Computed properties of Ag3TeSe4 (Pm-3m)

Ag3TeSe4 was modelled from Ag3TeSe4 (C2/m) by rearranging the Ag and Te atoms into a pattern of space group C2/m.

Method
VASP relaxed the cell in r2SCAN, with PBE PAW potentials (Se, Ag, Te), a 450 eV cutoff, Gaussian smearing of 0.1 eV. A copy was also relaxed with PBEsol (VASP) and the machine-learned potential PET-OMAD-S.

Computing times, on virtual CPUs of a shared Intel Xeon server
Method | k-points | One run
r2SCAN (VASP) | 5×5×5 | not given
r2SCAN (GPAW) | 5×5×5 | 13 min on 8 CPUs
PBEsol (VASP) | 5×5×5 | not given
mBEEF (VASP) | 5×5×5 | not given
PET-OMAD-S | n/a | under 1 s on 1 CPU
One run is the wall time to compute the 16-atom cell from scratch, at fixed geometry with those k-points, plus any analysis of its bands, orbitals and charges, which differs between methods.

A machine-learned potential finds that this structure, once disturbed, distorts and gains at least 8 meV per atom. The density of states is a broadened average over interpolated bands, and can be 20% or more from the value at the Fermi level itself. The k-mesh alone can make changes of about 3% in the density of states, so its trend here is hardly resolved.

Structure
{"space_group": "Pm-3m (No. 221)", "abc_angstrom": [5.607, 5.607, 5.607], "angles": [90, 90, 90], "sites": [["Se", "3c", 0, 0.5, 0.5], ["Se", "1a", 0, 0, 0], ["Ag", "3d", 0, 0, 0.5], ["Te", "1b", 0.5, 0.5, 0.5]]}

Stability
At 0 K, PET-OMAD-S finds it unstable, with imaginary vibration at the zone centre (down to 64i cm⁻¹).

Properties
Method | Formation energy (eV/atom) | Volume per atom (Å³) | Bulk modulus (GPa) | Density of states within 0.4 eV of E_F (states/eV per atom)
r2SCAN | −0.064 | 22.04 | n/a | 0.44
PBEsol | −0.046 | 21.22 | n/a | 0.43
PET-OMAD-S | −0.017 | 21.41 | 83 | n/a

It has no band gap in r2SCAN, and the states at the Fermi level are mainly Se p and Ag d.